Relaxed structures: Si2GeSn

One point defect at a time was put into Si2GeSn: Si-on-Ge antisite; Sn vacancy; Ge-on-Sn antisite. The perfect cell has 28 atoms. Its lattice was held, and the atoms relaxed.

A neutral Si-on-Ge antisite in Si2GeSn (R3m), 28-atom cell, relaxed in PBEsol (GPAW):
{"group": "R3", "cell": {"a": 10.808, "c": 20.062}, "sites": [["Ge", "9b", 0.0487, 0.2392, 0.5058], ["Ge", "9b", 0.1425, 0.7149, 0.8397], ["Si", "3a", 0, 0, 0.2096], ["Si", "3a", 0, 0, 0.7219], ["Si", "3a", 0, 0, 0.8394], ["Si", "9b", 0.0466, 0.2337, 0.8756], ["Si", "9b", 0.0475, 0.2383, 0.3858], ["Si", "9b", 0.1425, 0.714, 0.7197], ["Si", "9b", 0.1438, 0.715, 0.2096], ["Sn", "3a", 0, 0, 0.3386], ["Sn", "9b", 0.0472, 0.2372, 0.005], ["Sn", "9b", 0.1435, 0.714, 0.3389]]}

A neutral Sn vacancy in Si2GeSn (R3m), 28-atom cell, relaxed in PBEsol (GPAW):
{"group": "R3", "cell": {"a": 10.808, "c": 20.062}, "sites": [["Ge", "3a", 0, 0, 0.2687], ["Ge", "9b", 0.045, 0.2288, 0.9318], ["Ge", "9b", 0.144, 0.7137, 0.2684], ["Si", "3a", 0, 0, 0.1482], ["Si", "3a", 0, 0, 0.6435], ["Si", "9b", 0.0298, 0.1634, 0.8107], ["Si", "9b", 0.0448, 0.2406, 0.3026], ["Si", "9b", 0.1419, 0.7139, 0.6415], ["Si", "9b", 0.1476, 0.7217, 0.1465], ["Sn", "9b", 0.0593, 0.2568, 0.4339], ["Sn", "9b", 0.1444, 0.7354, 0.7719]]}

A neutral Ge-on-Sn antisite in Si2GeSn (R3m), 28-atom cell, relaxed in PBEsol (GPAW):
{"group": "R3", "cell": {"a": 10.808, "c": 20.062}, "sites": [["Ge", "3a", 0, 0, 0.2675], ["Ge", "3a", 0, 0, 0.7678], ["Ge", "9b", 0.0463, 0.2354, 0.9331], ["Ge", "9b", 0.1441, 0.7139, 0.2693], ["Si", "3a", 0, 0, 0.1478], ["Si", "3a", 0, 0, 0.6448], ["Si", "9b", 0.0441, 0.2253, 0.8123], ["Si", "9b", 0.0466, 0.2383, 0.3037], ["Si", "9b", 0.1422, 0.7133, 0.6387], ["Si", "9b", 0.1458, 0.7168, 0.1487], ["Sn", "9b", 0.0507, 0.2411, 0.4334], ["Sn", "9b", 0.1421, 0.7166, 0.7682]]}
